Relaxed structures: Ga7AlN5P3

In Ga7AlN5P3, one N atom in 10 (site 1 of 5) was replaced by C or As. All runs used one cell of 32 atoms, in which the atoms and the lattice relaxed.

Ga7AlN5P3 (Pm), relaxed in HSE06:
{"group": "Pm", "cell": {"a": 5.63, "b": 3.429, "c": 11.86, "beta": 90.32}, "sites": [["Al", "1b", 0.5154, 0.5, 0.0824], ["Ga", "1a", 0.0174, 0, 0.1445], ["Ga", "1a", 0.0325, 0, 0.6727], ["Ga", "1a", 0.4604, 0, 0.8408], ["Ga", "1a", 0.4605, 0, 0.3268], ["Ga", "1b", 0.0269, 0.5, 0.9393], ["Ga", "1b", 0.0322, 0.5, 0.4106], ["Ga", "1b", 0.4625, 0.5, 0.5846], ["N", "1a", 0.3749, 0, 0.6706], ["N", "1a", 0.3842, 0, 0.1538], ["N", "1b", 0.3746, 0.5, 0.4139], ["N", "1b", 0.3774, 0.5, 0.9282], ["N", "1b", 0.8725, 0.5, 0.0847], ["P", "1a", 0.8694, 0, 0.3196], ["P", "1a", 0.8703, 0, 0.8449], ["P", "1b", 0.8688, 0.5, 0.5822]]}

Ga7AlN5P3 (Pm), relaxed in r2SCANh+SOC:
{"group": "Pm", "cell": {"a": 5.626, "b": 3.408, "c": 11.861, "beta": 90.28}, "sites": [["Al", "1b", 0.5145, 0.5, 0.0826], ["Ga", "1a", 0.0184, 0, 0.1447], ["Ga", "1a", 0.0336, 0, 0.6733], ["Ga", "1a", 0.4596, 0, 0.8409], ["Ga", "1a", 0.4604, 0, 0.3268], ["Ga", "1b", 0.0274, 0.5, 0.9396], ["Ga", "1b", 0.0334, 0.5, 0.4111], ["Ga", "1b", 0.462, 0.5, 0.5845], ["N", "1a", 0.3747, 0, 0.6708], ["N", "1a", 0.3842, 0, 0.1537], ["N", "1b", 0.3747, 0.5, 0.4139], ["N", "1b", 0.3768, 0.5, 0.9285], ["N", "1b", 0.8726, 0.5, 0.0844], ["P", "1a", 0.8696, 0, 0.3194], ["P", "1a", 0.8696, 0, 0.8442], ["P", "1b", 0.8686, 0.5, 0.5817]]}

C substituting for N (site 1 of 5) in Ga7AlN5P3 (Pm), 1 in 10, relaxed in r2SCAN:
32
Lattice="5.6983 -3.3489 0.0087 -5.6983 -3.3489 -0.0087 -0.0187 3.3489 -12.0043" pbc="T T T"
Ga 0.174 -1.674 -11.32
Ga 0.147 1.674 -11.277
C 2.123 -1.674 -11.156
N 2.112 1.674 -11.156
P -0.799 -3.324 -10.092
Ga -3.118 0.028 -10.126
P -0.799 -0.024 -10.092
Ga 2.581 -0.028 -10.117
Ga 0.207 -3.345 -8.097
Ga 0.207 -0.004 -8.097
N -3.582 -0.011 -8.009
N 2.117 0.011 -8.001
Ga -3.08 -1.674 -6.999
P -0.775 -1.674 -6.954
Ga 2.621 -1.674 -7.007
P 4.925 -1.674 -6.955
Ga 0.205 -5.023 -4.958
N -3.574 -1.674 -4.962
Ga 0.212 -1.674 -4.959
N 2.129 -1.674 -4.97
Ga -3.082 -3.353 -3.916
Ga 2.617 -3.345 -3.907
P -0.758 -3.347 -3.818
P -0.758 -0.002 -3.818
N -3.507 -3.356 -1.903
N 2.192 -3.342 -1.894
Ga 0.126 -3.355 -1.739
Ga 0.126 0.006 -1.739
N -0.76 -5.023 -1.016
Al -2.758 -1.674 -1.011
N -0.688 -1.674 -1.01
Al 2.914 -1.674 -0.994

C substituting for N (site 1 of 5) in Ga7AlN5P3 (Pm), 1 in 10, relaxed in PBEsol:
32
Lattice="5.6977 -3.338 0.013 -5.6977 -3.338 -0.013 -0.0277 3.338 -11.9867" pbc="T T T"
Ga 0.171 -1.669 -11.309
Ga 0.138 1.669 -11.257
C 2.118 -1.669 -11.135
N 2.104 1.669 -11.132
P -0.815 -3.308 -10.077
Ga -3.134 0.027 -10.106
P -0.815 -0.03 -10.077
Ga 2.564 -0.027 -10.094
Ga 0.203 -3.332 -8.089
Ga 0.203 -0.005 -8.089
N -3.583 -0.011 -8.005
N 2.115 0.011 -7.992
Ga -3.09 -1.669 -6.99
Ga 2.611 -1.669 -6.995
P -0.786 -1.669 -6.942
P 4.914 -1.669 -6.942
Ga 0.203 -5.007 -4.955
N -3.574 -1.669 -4.961
Ga 0.211 -1.669 -4.953
N 2.129 -1.669 -4.966
Ga -3.089 -3.342 -3.913
Ga 2.608 -3.333 -3.9
P -0.766 -3.336 -3.807
P -0.766 -0.002 -3.807
N -3.506 -3.344 -1.905
N 2.191 -3.332 -1.892
Ga 0.135 -3.344 -1.733
Ga 0.135 0.006 -1.733
N -0.758 -5.007 -1.019
Al -2.748 -1.669 -1.012
N -0.685 -1.669 -1.011
Al 2.919 -1.669 -0.99

C substituting for N (site 1 of 5) in Ga7AlN5P3 (Pm), 1 in 10, relaxed in HSE06:
32
Lattice="5.7038 -3.3462 0.0104 -5.7038 -3.3462 -0.0104 -0.0223 3.3462 -12.0112" pbc="T T T"
Ga 0.174 -1.673 -11.333
Ga 0.149 1.673 -11.289
C 2.124 -1.673 -11.163
N 2.112 1.673 -11.16
P -0.805 -3.321 -10.093
Ga -3.131 0.026 -10.133
P -0.805 -0.025 -10.093
Ga 2.573 -0.026 -10.123
Ga 0.211 -3.341 -8.1
Ga 0.211 -0.005 -8.1
N -3.586 -0.011 -8.016
N 2.118 0.011 -8.005
Ga -3.091 -1.673 -7.003
P -0.78 -1.673 -6.954
Ga 2.614 -1.673 -7.009
P 4.924 -1.673 -6.955
Ga 0.209 -5.019 -4.96
N -3.577 -1.673 -4.969
Ga 0.212 -1.673 -4.955
N 2.129 -1.673 -4.974
Ga -3.09 -3.351 -3.921
Ga 2.613 -3.341 -3.911
P -0.763 -3.347 -3.819
P -0.763 0.001 -3.819
N -3.511 -3.354 -1.909
N 2.192 -3.339 -1.899
Ga 0.128 -3.352 -1.74
Ga 0.128 0.006 -1.74
N -0.755 -5.019 -1.016
Al -2.758 -1.673 -1.012
N -0.682 -1.673 -1.01
Al 2.92 -1.673 -0.995

As substituting for N (site 1 of 5) in Ga7AlN5P3 (Pm), 1 in 10, relaxed in r2SCAN:
32
Lattice="5.715 -3.4623 -0.006 -5.715 -3.4623 0.006 0.0125 3.4623 -12.0631" pbc="T T T"
Ga -0.19 -1.731 -11.369
Ga 0.129 1.731 -11.327
As 2.136 -1.731 -11.197
N 2.137 1.731 -11.162
P -0.766 -3.482 -10.122
P -0.766 0.02 -10.122
Ga -3.051 -0.191 -9.923
Ga 2.664 0.191 -9.929
Ga 0.211 -3.456 -8.088
Ga 0.211 -0.006 -8.088
N 2.139 0.055 -7.955
N -3.576 -0.055 -7.949
P -0.734 -1.731 -7.011
Ga 2.665 -1.731 -7.017
P 4.974 -1.731 -7.033
Ga -3.057 -1.731 -6.927
Ga 0.201 -5.193 -4.975
N -3.571 -1.731 -4.958
Ga 0.211 -1.731 -4.972
N 2.151 -1.731 -5.019
Ga -3.057 -3.488 -3.989
Ga 2.658 -3.437 -3.995
P -0.72 -3.461 -3.888
P -0.72 -0.001 -3.888
N -3.484 -3.466 -1.97
N 2.231 -3.458 -1.977
Ga 0.153 -3.491 -1.799
Ga 0.153 0.029 -1.799
Al -2.608 -1.731 -1.312
N -0.829 -5.193 -1.11
N -0.601 -1.731 -1.088
Al 2.906 -1.731 -1.055

As substituting for N (site 1 of 5) in Ga7AlN5P3 (Pm), 1 in 10, relaxed in PBEsol:
32
Lattice="5.709 -3.4549 -0.0046 -5.709 -3.4549 0.0046 0.0095 3.4549 -12.0478" pbc="T T T"
Ga -0.194 -1.727 -11.36
Ga 0.132 1.727 -11.317
As 2.138 -1.727 -11.188
N 2.135 1.727 -11.146
P -0.772 -3.477 -10.108
P -0.772 0.022 -10.108
Ga -3.057 -0.194 -9.903
Ga 2.652 0.194 -9.907
Ga 0.211 -3.447 -8.079
Ga 0.211 -0.008 -8.079
N -3.572 -0.054 -7.934
N 2.137 0.054 -7.939
P -0.746 -1.727 -7.003
Ga 2.654 -1.727 -7.006
P 4.961 -1.727 -7.024
Ga -3.066 -1.727 -6.912
Ga 0.194 -5.182 -4.967
Ga 0.209 -1.727 -4.968
N 2.148 -1.727 -5.014
N -3.571 -1.727 -4.948
Ga -3.063 -3.48 -3.986
Ga 2.646 -3.429 -3.99
P -0.728 -3.45 -3.878
P -0.728 -0.005 -3.878
N -3.478 -3.458 -1.969
N 2.231 -3.451 -1.974
Ga 0.165 -3.487 -1.793
Ga 0.165 0.032 -1.793
Al -2.588 -1.727 -1.327
N -0.823 -5.182 -1.12
N -0.586 -1.727 -1.092
Al 2.905 -1.727 -1.054

As substituting for N (site 1 of 5) in Ga7AlN5P3 (Pm), 1 in 10, relaxed in HSE06:
32
Lattice="5.7083 -3.4739 -0.0026 -5.7083 -3.4739 0.0026 0.0054 3.4739 -12.0354" pbc="T T T"
Ga -0.216 -1.737 -11.335
Ga 0.123 1.737 -11.294
As 2.12 -1.737 -11.179
N 2.136 1.737 -11.121
P -0.767 -3.497 -10.107
P -0.767 0.023 -10.107
Ga -3.053 -0.183 -9.908
Ga 2.655 0.183 -9.911
Ga 0.205 -3.461 -8.066
Ga 0.205 -0.013 -8.066
N -3.574 -0.051 -7.93
N 2.134 0.051 -7.932
P -0.744 -1.737 -6.998
Ga 2.666 -1.737 -7.002
P 4.971 -1.737 -7.024
Ga -3.062 -1.737 -6.914
Ga 0.192 -5.211 -4.959
Ga 0.205 -1.737 -4.958
N 2.146 -1.737 -5.007
N -3.573 -1.737 -4.946
Ga -3.058 -3.5 -3.981
Ga 2.651 -3.448 -3.984
P -0.725 -3.471 -3.878
P -0.725 -0.003 -3.878
N -3.483 -3.477 -1.973
N 2.226 -3.471 -1.975
Ga 0.151 -3.506 -1.788
Ga 0.151 0.032 -1.788
Al -2.593 -1.737 -1.311
N -0.829 -5.211 -1.113
N -0.588 -1.737 -1.088
Al 2.906 -1.737 -1.046

As substituting for N (site 1 of 5) in Ga7AlN5P3 (Pm), 1 in 10, relaxed in r2SCANh+SOC:
32
Lattice="5.6953 -3.4654 -0.0029 -5.6953 -3.4654 0.0029 0.0059 3.4654 -11.9982" pbc="T T T"
Ga -0.207 -1.733 -11.299
Ga 0.119 1.733 -11.254
As 2.117 -1.733 -11.137
N 2.129 1.733 -11.086
P -0.764 -3.484 -10.076
P -0.764 0.018 -10.076
Ga -3.041 -0.182 -9.878
Ga 2.654 0.182 -9.88
Ga 0.203 -3.453 -8.042
Ga 0.203 -0.012 -8.042
N -3.566 -0.052 -7.905
N 2.129 0.052 -7.908
P -0.739 -1.733 -6.977
Ga 2.663 -1.733 -6.981
P 4.96 -1.733 -7.003
Ga -3.049 -1.733 -6.893
N 2.14 -1.733 -4.993
Ga 0.191 -5.198 -4.946
N -3.564 -1.733 -4.93
Ga 0.203 -1.733 -4.943
Ga -3.046 -3.492 -3.97
Ga 2.649 -3.439 -3.973
P -0.722 -3.463 -3.869
P -0.722 -0.002 -3.869
N -3.477 -3.469 -1.966
N 2.219 -3.462 -1.969
Ga 0.147 -3.496 -1.785
Ga 0.147 0.031 -1.785
Al -2.594 -1.733 -1.304
N -0.828 -5.198 -1.108
N -0.591 -1.733 -1.083
Al 2.896 -1.733 -1.041
